Magnetic moments of CoCdSn4 (I4/mcm)

The starting structure is that of MgRuSn4 (I4/mcm), with Ru replaced by Co, and Mg replaced by Cd.

VASP relaxed the atoms and the lattice in PBE, with PBE PAW potentials (Co, Cd, Sn_d), a 520 eV cutoff, Gaussian smearing of 0.1 eV and 5×5×5 k-points along the computed cell's own vectors. The spins are collinear and spin–orbit coupling is left out, so no moment has an orbital part. An atom's moment is the part within a sphere round it, so the atoms' moments needn't add up to the cell's. In a test, a search of spin orders like the one below ended with antiparallel spins for three in four known antiferromagnets, and with parallel ones for seven in eight ferromagnets.

Computing times, on virtual CPUs of a shared Intel Xeon server
Method | k-points | Work | Runs | Total CPU time
PBE (VASP) | 5×5×5 | 1 cell of 12 atoms, relaxed | 5 | 4.5 h
A total includes any relaxation, mostly from another method's geometry, and further runs for band edges, spin states, other properties or references, whose cells and meshes can differ.

The PBE formation energy is against the pure elements, each relaxed by the same method, and has no fitted corrections. In a test on known compounds, such values lay typically 0.05 eV per atom from measured enthalpies, and over 0.18 in one case of ten.

Property | Method and value
Net spin moment of the 12-atom cell | PBE gives 0.70 μB
Formation energy | PBE gives 0.056 eV/atom
Volume | PBE gives 23.02 Å³ per atom

In PBE the state given has parallel spins, and no gap or one of under 0.1 eV. Its spins started with sizes of 2.5 μB on Co. The crystal was first relaxed from a start with parallel spins, and two other patterns of signs were then tried at that geometry. The first state is the one given. The nearest other had no atom with a moment of 0.1 μB or more, with a net moment of 0.00 μB for this cell, and lay 1 meV per atom of Co above it. So small a difference leaves the true order open. The relaxation kept the symmetry of the atoms and their starting spins. Any distortions of under 0.02 Å were then averaged out.

As the formation energy is positive, the crystal is unstable against its elements in this method.

The crystal is tetragonal (I4/mcm). Its 12-atom cell in extended XYZ format, in Å:
12
Lattice="-3.4002 3.4002 5.9746 3.4002 -3.4002 5.9746 3.4002 3.4002 -5.9746" pbc="T T T"
Co 0 0 8.962
Co 0 0 2.987
Cd 0 0 5.975
Cd 0 0 0
Sn 1.082 2.318 4.242
Sn 1.082 4.483 -1.732
Sn 2.318 -1.082 4.242
Sn 1.082 4.483 1.732
Sn 2.318 -1.082 7.707
Sn 2.318 1.082 1.732
Sn 1.082 2.318 7.707
Sn 2.318 1.082 -1.732

Spin moments in μB, in the same order of atoms:
PBE: 0.39 0.39 0.00 0.00 0.00 0.00 0.00 0.00 0.00 0.00 0.00 0.00